Relaxed structures: CuCl

Films of CuCl with (10-10) faces were cut to different thicknesses. Each has the bulk's composition, and bare surfaces. The in-plane lattice was held at the bulk's, and all atoms relaxed.

The (10-10) surface of CuCl (P63mc), 6.4 Å film, relaxed in PBEsol (GPAW):
8
Lattice="3.7322 0 0 0 6.2082 0 0 0 17.2951" pbc="T T F"
Cl 1.866 0.169 6.335
Cu 1.866 4.376 7.289
Cl 0 3.079 7.424
Cu 0 0.135 7.646
Cu 0 3.239 9.649
Cl 0 6.183 9.871
Cu 1.866 1.272 10.006
Cl 1.866 3.274 10.96

The (10-10) surface of CuCl (P63mc), 9.7 Å film, relaxed in PBEsol (GPAW):
12
Lattice="3.7322 0 0 0 6.2082 0 0 0 20.5165" pbc="T T F"
Cl 1.866 0.04 6.363
Cl 0 2.895 7.44
Cu 1.866 4.274 7.416
Cu 0 0.003 7.673
Cu 0 4.221 9.279
Cl 0 0.207 9.943
Cl 1.866 3.311 10.574
Cu 1.866 1.117 11.237
Cu 1.866 3.107 12.843
Cu 0 1.17 13.101
Cl 1.866 5.999 13.076
Cl 0 3.144 14.153

The (10-10) surface of CuCl (P63mc), 12.9 Å film, relaxed in PBEsol (GPAW):
16
Lattice="3.7322 0 0 0 6.2082 0 0 0 23.7378" pbc="T T F"
Cl 1.866 6.128 6.355
Cu 1.866 4.171 7.444
Cl 0 2.783 7.484
Cu 0 6.103 7.66
Cu 0 4.142 9.291
Cl 0 0.155 9.933
Cl 1.866 3.349 10.672
Cu 1.866 1.104 10.94
Cu 1.866 4.208 12.798
Cl 1.866 0.245 13.066
Cl 0 3.26 13.805
Cu 0 1.038 14.447
Cu 0 2.999 16.078
Cu 1.866 1.067 16.294
Cl 0 5.887 16.254
Cl 1.866 3.024 17.383
